SnPbGe2Si16 (Pm)

This crystal was modelled from SnGeSi8 (R3m; itself made from Si by substitution) by replacing 50% of the Sn by Pb in an ordered pattern.

Structure relaxed by PBE in the program VASP. Relaxed separately: the machine-learned potential MACE-MPA-0.

Computing times, on virtual CPUs of a shared server
Method | k-points | One run
PBE (VASP) | 8×5×2 | 2.9 min on 8 CPUs
MACE-MPA-0 | n/a | under 1 s on 1 CPU
One run is the wall time to compute the 20-atom cell from scratch, at fixed geometry with those k-points, plus any analysis of its bands, orbitals and charges, which differs between methods.

The crystal is monoclinic (Pm). Its primitive cell in fractional coordinates:
a, b, c = 3.97, 6.87, 16.474 Å; α, β, γ = 97.95°, 90°, 90°
Si 0 0.1488 0.432
Si 0.5 0.6394 0.4334
Si 0 0.0969 0.2883
Si 0.5 0.5957 0.2893
Si 0.5 0.0553 0.6652
Si 0 0.5535 0.6611
Si 0 0.9017 0.7088
Si 0.5 0.4041 0.7079
Si 0.5 0.8503 0.0522
Si 0 0.3506 0.0511
Si 0 0.3025 0.9061
Si 0.5 0.8024 0.9073
Si 0 0.7475 0.2436
Si 0.5 0.2477 0.2422
Si 0 0.6991 0.0981
Si 0.5 0.1994 0.097
Ge 0 0.9519 0.8578
Ge 0.5 0.4533 0.857
Pb 0.5 0 0.5016
Sn 0 0.5 0.4999

Formation energy (eV/atom): PBE gives 0.117, MACE-MPA-0 gives 0.102
Volume per atom (Å³): PBE gives 22.25, MACE-MPA-0 gives 22.26
Bulk modulus (GPa): MACE-MPA-0 gives 75

It has no band gap in PBE.

At 0 K, MACE-MPA-0 finds no imaginary vibration in a supercell of 80 atoms. In PBE it is unstable against its elements.